Relaxed structures: CdO

In CdO, one Cd atom in 16 was replaced by Sc, Sr or Lu. All runs used one cell of 32 atoms, in which the atoms and the lattice relaxed.

Sc substituting for Cd in CdO (Fm-3m), 1 in 16, relaxed in r2SCAN (VASP):
{"group": "Im-3m", "cell": {"a": 9.448}, "sites": [["Cd", "6b", 0, 0, 0.5], ["Cd", "24h", 0, 0.2501, 0.2501], ["O", "8c", 0.25, 0.25, 0.25], ["O", "12d", 0, 0.25, 0.5], ["O", "12e", 0, 0, 0.2311], ["Sc", "2a", 0, 0, 0]]}

Sc substituting for Cd in CdO (Fm-3m), 1 in 16, relaxed in PBEsol (GPAW):
{"group": "Im-3m", "cell": {"a": 9.372}, "sites": [["Cd", "6b", 0, 0, 0.5], ["Cd", "24h", 0, 0.2501, 0.2501], ["O", "8c", 0.25, 0.25, 0.25], ["O", "12d", 0, 0.25, 0.5], ["O", "12e", 0, 0, 0.2313], ["Sc", "2a", 0, 0, 0]]}

Sr substituting for Cd in CdO (Fm-3m), 1 in 16, relaxed in r2SCAN (VASP):
{"group": "Im-3m", "cell": {"a": 9.502}, "sites": [["Cd", "6b", 0, 0, 0.5], ["Cd", "24h", 0, 0.2521, 0.2521], ["O", "8c", 0.25, 0.25, 0.25], ["O", "12d", 0, 0.25, 0.5], ["O", "12e", 0, 0, 0.2588], ["Sr", "2a", 0, 0, 0]]}

Sr substituting for Cd in CdO (Fm-3m), 1 in 16, relaxed in PBEsol (GPAW):
{"group": "Im-3m", "cell": {"a": 9.426}, "sites": [["Cd", "6b", 0, 0, 0.5], ["Cd", "24h", 0, 0.2522, 0.2522], ["O", "8c", 0.25, 0.25, 0.25], ["O", "12d", 0, 0.25, 0.5], ["O", "12e", 0, 0, 0.2593], ["Sr", "2a", 0, 0, 0]]}

Lu substituting for Cd in CdO (Fm-3m), 1 in 16, relaxed in r2SCAN (VASP):
{"group": "Im-3m", "cell": {"a": 9.48}, "sites": [["Cd", "6b", 0, 0, 0.5], ["Cd", "24h", 0, 0.2515, 0.2515], ["Lu", "2a", 0, 0, 0], ["O", "8c", 0.25, 0.25, 0.25], ["O", "12d", 0, 0.25, 0.5], ["O", "12e", 0, 0, 0.2394]]}

Lu substituting for Cd in CdO (Fm-3m), 1 in 16, relaxed in PBEsol (GPAW):
{"group": "Im-3m", "cell": {"a": 9.404}, "sites": [["Cd", "6b", 0, 0, 0.5], ["Cd", "24h", 0, 0.2515, 0.2515], ["Lu", "2a", 0, 0, 0], ["O", "8c", 0.25, 0.25, 0.25], ["O", "12d", 0, 0.25, 0.5], ["O", "12e", 0, 0, 0.2401]]}
